Crystal record: Sn7S3Se4 (R3m)

Sn7S3Se4 was modelled from Pb7S3Se4 (R3m; itself made from PbSe by substitution) by replacing Pb by Sn.

Method
PBEsol: plane-wave DFT, gave the structure
PET-OMAD-S: machine-learned potential, relaxed for itself
r2SCAN: meta-GGA DFT, relaxed for itself

Computing times, on virtual CPUs of a shared AMD EPYC server
Method | k-points | One run
PBEsol | 7×7×7 | 2.4 min on 2 CPUs
r2SCAN | 7×7×7 | 1.7 min on 2 CPUs
PBEsol0 | 4×4×4 | 2.8 min on 6 CPUs
HSE06 | 4×4×4 | 1.8 min on 6 CPUs
PET-OMAD-S | n/a | under 1 s on 1 CPU
One run is the wall time to compute the 14-atom cell from scratch, at fixed geometry with those k-points, plus any analysis of its bands, orbitals and charges, which differs between methods. Semilocal runs correct the energies, forces and stresses of PBEsol0 and HSE06 for a coarse k-mesh, and a single run's time leaves them out.

The formation energy's elemental references include the S8 molecule.

Structure
The crystal is trigonal (R3m). Its primitive cell in fractional coordinates:
a, b, c = 4.145, 4.145, 23.765 Å; α, β, γ = 90°, 95°, 120°
S 0.2845 0.6423 0.9268
S 0.8605 0.9302 0.7907
S 0.1407 0.0704 0.2111
Se 0.4325 0.2163 0.6488
Se 0.0005 0.5003 0.5008
Se 0.5686 0.7843 0.3528
Se 0.7127 0.3563 0.069
Sn 0.9966 0.9983 0.9949
Sn 0.5725 0.2863 0.8588
Sn 0.1485 0.5742 0.7227
Sn 0.7165 0.8582 0.5747
Sn 0.2846 0.1423 0.4269
Sn 0.8526 0.4263 0.2789
Sn 0.4287 0.7144 0.1431

Stability
The polar vibrations of monochalcogenides of Ge, Sn or Pb are sensitive to the pseudopotential, the basis and, with a narrow gap or none, the k-mesh. Under one functional, two programs can differ on them by tens of cm⁻¹, and even on whether the cell is stable, so a difference between methods needn't come from the functional. At 0 K, PBEsol finds no imaginary vibration at the zone centre.

Properties
Property | Method and value
Formation energy (eV/atom) | PBEsol gives −0.457, PET-OMAD-S gives −0.450, r2SCAN gives −0.408
Volume per atom (Å³) | PBEsol gives 25.13, PET-OMAD-S gives 25.11, r2SCAN gives 26.04
Bulk modulus (GPa) | PBEsol gives 58, PET-OMAD-S gives 55
Shear modulus (GPa) | PBEsol gives 31, PET-OMAD-S gives 23
Debye temperature from elasticity (K) | PBEsol gives 260, PET-OMAD-S gives 225
Highest TO phonon at Γ (cm⁻¹) | PBEsol gives 220, PET-OMAD-S gives 207